Relaxed structures: TiWP2

One point defect at a time was put into TiWP2: Ti vacancy; Ti-on-W antisite; Ti interstitial. The perfect cell has 36 atoms. Its lattice was held, and the atoms relaxed.

TiWP2 (P-3m1), relaxed in PBEsol (our DFT code):
{"group": "P-3m1", "cell": {"a": 3.187, "c": 6.53}, "sites": [["P", "2d", "1/3", "2/3", 0.2502], ["Ti", "1a", 0, 0, 0], ["W", "1b", 0, 0, 0.5]]}

TiWP2 (P-3m1), relaxed in BEEF-vdW (VASP):
{"group": "P-3m1", "cell": {"a": 3.227, "c": 6.559}, "sites": [["P", "2d", "1/3", "2/3", 0.2503], ["Ti", "1a", 0, 0, 0], ["W", "1b", 0, 0, 0.5]]}

TiWP2 (P-3m1), relaxed in r2SCAN+SOC (our DFT code):
{"group": "P-3m1", "cell": {"a": 3.236, "c": 6.496}, "sites": [["P", "2d", "1/3", "2/3", 0.7488], ["Ti", "1a", 0, 0, 0], ["W", "1b", 0, 0, 0.5]]}

A neutral Ti vacancy in TiWP2 (P-3m1), 36-atom cell, relaxed in r2SCAN (our DFT code):
{"group": "R-3m", "cell": {"a": 9.705, "c": 19.496}, "sites": [["P", "18h", 0.1091, 0.2182, 0.916], ["P", "18h", 0.1101, 0.555, 0.9161], ["P", "18h", 0.1109, 0.2218, 0.5831], ["Ti", "6c", 0, 0, 0.3327], ["Ti", "18f", 0, 0.336, 0], ["W", "3b", 0, 0, 0.5], ["W", "6c", 0, 0, 0.165], ["W", "18g", 0, 0.3363, 0.5]]}

A neutral Ti vacancy in TiWP2 (P-3m1), 36-atom cell, relaxed in PBEsol (our DFT code):
{"group": "R-3m", "cell": {"a": 9.56, "c": 19.591}, "sites": [["P", "18h", 0.1078, 0.2157, 0.9166], ["P", "18h", 0.1097, 0.5549, 0.9168], ["P", "18h", 0.1106, 0.5553, 0.2499], ["Ti", "6c", 0, 0, 0.3333], ["Ti", "18f", 0, 0.3339, 0], ["W", "3b", 0, 0, 0.5], ["W", "6c", 0, 0, 0.1664], ["W", "18g", 0, 0.3367, 0.5]]}

A neutral Ti vacancy in TiWP2 (P-3m1), 36-atom cell, relaxed in BEEF-vdW (VASP):
{"group": "R-3m", "cell": {"a": 9.68, "c": 19.677}, "sites": [["P", "18h", 0.1085, 0.217, 0.9166], ["P", "18h", 0.1101, 0.555, 0.9165], ["P", "18h", 0.1111, 0.2222, 0.5832], ["Ti", "6c", 0, 0, 0.333], ["Ti", "18f", 0, 0.3354, 0], ["W", "3b", 0, 0, 0.5], ["W", "6c", 0, 0, 0.1656], ["W", "18g", 0, 0.3366, 0.5]]}

A neutral Ti vacancy in TiWP2 (P-3m1), 36-atom cell, relaxed in r2SCAN+SOC (our DFT code):
{"group": "R-3m", "cell": {"a": 9.708, "c": 19.487}, "sites": [["P", "18h", 0.109, 0.2181, 0.9161], ["P", "18h", 0.1101, 0.555, 0.9161], ["P", "18h", 0.1109, 0.2219, 0.5831], ["Ti", "6c", 0, 0, 0.3328], ["Ti", "18f", 0, 0.3359, 0], ["W", "3b", 0, 0, 0.5], ["W", "6c", 0, 0, 0.165], ["W", "18g", 0, 0.3364, 0.5]]}

A neutral Ti-on-W antisite in TiWP2 (P-3m1), 36-atom cell, relaxed in r2SCAN (our DFT code):
{"group": "R-3m", "cell": {"a": 9.705, "c": 19.496}, "sites": [["P", "18h", 0.1092, 0.5546, 0.7482], ["P", "18h", 0.1102, 0.2204, 0.4167], ["P", "18h", 0.111, 0.222, 0.7502], ["Ti", "3a", 0, 0, 0], ["Ti", "3b", 0, 0, 0.5], ["Ti", "6c", 0, 0, 0.1648], ["Ti", "18g", 0, 0.3327, 0.5], ["W", "6c", 0, 0, 0.3328], ["W", "18f", 0, 0.3396, 0]]}

A neutral Ti-on-W antisite in TiWP2 (P-3m1), 36-atom cell, relaxed in PBEsol (our DFT code):
{"group": "R-3m", "cell": {"a": 9.56, "c": 19.591}, "sites": [["P", "18h", 0.1104, 0.2208, 0.4169], ["P", "18h", 0.1108, 0.5554, 0.7489], ["P", "18h", 0.1109, 0.5555, 0.417], ["Ti", "3a", 0, 0, 0], ["Ti", "3b", 0, 0, 0.5], ["Ti", "6c", 0, 0, 0.1655], ["Ti", "18g", 0, 0.3327, 0.5], ["W", "6c", 0, 0, 0.333], ["W", "18f", 0, 0.3375, 0]]}

A neutral Ti-on-W antisite in TiWP2 (P-3m1), 36-atom cell, relaxed in BEEF-vdW (VASP):
{"group": "R-3m", "cell": {"a": 9.68, "c": 19.677}, "sites": [["P", "18h", 0.1103, 0.5552, 0.7487], ["P", "18h", 0.1104, 0.2207, 0.417], ["P", "18h", 0.1111, 0.2222, 0.7504], ["Ti", "3a", 0, 0, 0], ["Ti", "3b", 0, 0, 0.5], ["Ti", "6c", 0, 0, 0.1652], ["Ti", "18g", 0, 0.3327, 0.5], ["W", "6c", 0, 0, 0.3329], ["W", "18f", 0, 0.3382, 0]]}

A neutral Ti-on-W antisite in TiWP2 (P-3m1), 36-atom cell, relaxed in r2SCAN+SOC (our DFT code):
{"group": "R-3m", "cell": {"a": 9.708, "c": 19.487}, "sites": [["P", "18h", 0.1093, 0.5546, 0.7482], ["P", "18h", 0.1102, 0.2204, 0.4168], ["P", "18h", 0.111, 0.222, 0.7502], ["Ti", "3a", 0, 0, 0], ["Ti", "3b", 0, 0, 0.5], ["Ti", "6c", 0, 0, 0.1648], ["Ti", "18g", 0, 0.3327, 0.5], ["W", "6c", 0, 0, 0.3328], ["W", "18f", 0, 0.3396, 0]]}

A neutral Ti interstitial in TiWP2 (P-3m1), 36-atom cell, relaxed in r2SCAN (our DFT code):
{"group": "R3m", "cell": {"a": 9.705, "c": 19.496}, "sites": [["P", "3a", 0, 0, 0.3044], ["P", "3a", 0, 0, 0.6375], ["P", "3a", 0, 0, 0.9847], ["P", "9b", 0.2079, 0.4158, 0.811], ["P", "9b", 0.2135, 0.1068, 0.4751], ["P", "9b", 0.2221, 0.111, 0.8081], ["P", "18c", 0.0072, 0.3387, 0.3063], ["Ti", "3a", 0, 0, 0.1056], ["Ti", "9b", 0.1066, 0.2131, 0.894], ["Ti", "9b", 0.1101, 0.555, 0.2237], ["Ti", "9b", 0.111, 0.5555, 0.8879], ["W", "9b", 0.0666, 0.5333, 0.7187], ["W", "9b", 0.1049, 0.2099, 0.7234], ["W", "9b", 0.11, 0.555, 0.0569]]}

A neutral Ti interstitial in TiWP2 (P-3m1), 36-atom cell, relaxed in PBEsol (our DFT code):
{"group": "R3m", "cell": {"a": 9.56, "c": 19.591}, "sites": [["P", "3a", 0, 0, 0.295], ["P", "3a", 0, 0, 0.628], ["P", "3a", 0, 0, 0.9761], ["P", "9b", 0.2069, 0.4138, 0.8024], ["P", "9b", 0.2131, 0.1065, 0.4665], ["P", "9b", 0.2218, 0.1109, 0.7992], ["P", "18c", 0.0071, 0.3382, 0.2966], ["Ti", "3a", 0, 0, 0.0972], ["Ti", "9b", 0.1062, 0.2125, 0.8857], ["Ti", "9b", 0.11, 0.555, 0.2147], ["Ti", "9b", 0.1109, 0.5555, 0.8787], ["W", "9b", 0.0674, 0.5337, 0.7101], ["W", "9b", 0.1058, 0.2115, 0.714], ["W", "9b", 0.1105, 0.5552, 0.0477]]}

A neutral Ti interstitial in TiWP2 (P-3m1), 36-atom cell, relaxed in BEEF-vdW (VASP):
{"group": "R3m", "cell": {"a": 9.68, "c": 19.677}, "sites": [["P", "3a", 0, 0, 0.2951], ["P", "3a", 0, 0, 0.628], ["P", "3a", 0, 0, 0.9763], ["P", "9b", 0.2072, 0.4145, 0.8024], ["P", "9b", 0.2135, 0.1068, 0.4664], ["P", "9b", 0.2218, 0.1109, 0.7992], ["P", "18c", 0.0071, 0.3382, 0.2967], ["Ti", "3a", 0, 0, 0.0974], ["Ti", "9b", 0.1062, 0.2123, 0.8855], ["Ti", "9b", 0.1099, 0.5549, 0.2146], ["Ti", "9b", 0.111, 0.5555, 0.8788], ["W", "9b", 0.0668, 0.5334, 0.7099], ["W", "9b", 0.1055, 0.211, 0.7141], ["W", "9b", 0.1102, 0.5551, 0.0478]]}

A neutral Ti interstitial in TiWP2 (P-3m1), 36-atom cell, relaxed in r2SCAN+SOC (our DFT code):
{"group": "R3m", "cell": {"a": 9.708, "c": 19.487}, "sites": [["P", "3a", 0, 0, 0.3043], ["P", "3a", 0, 0, 0.6375], ["P", "3a", 0, 0, 0.9847], ["P", "9b", 0.208, 0.4159, 0.811], ["P", "9b", 0.2135, 0.1067, 0.4752], ["P", "9b", 0.2221, 0.1111, 0.8082], ["P", "18c", 0.0072, 0.3387, 0.3062], ["Ti", "3a", 0, 0, 0.1055], ["Ti", "9b", 0.1066, 0.2132, 0.894], ["Ti", "9b", 0.1101, 0.555, 0.2237], ["Ti", "9b", 0.1109, 0.5555, 0.8879], ["W", "9b", 0.0663, 0.5332, 0.7188], ["W", "9b", 0.1048, 0.2095, 0.7235], ["W", "9b", 0.1101, 0.555, 0.0569]]}
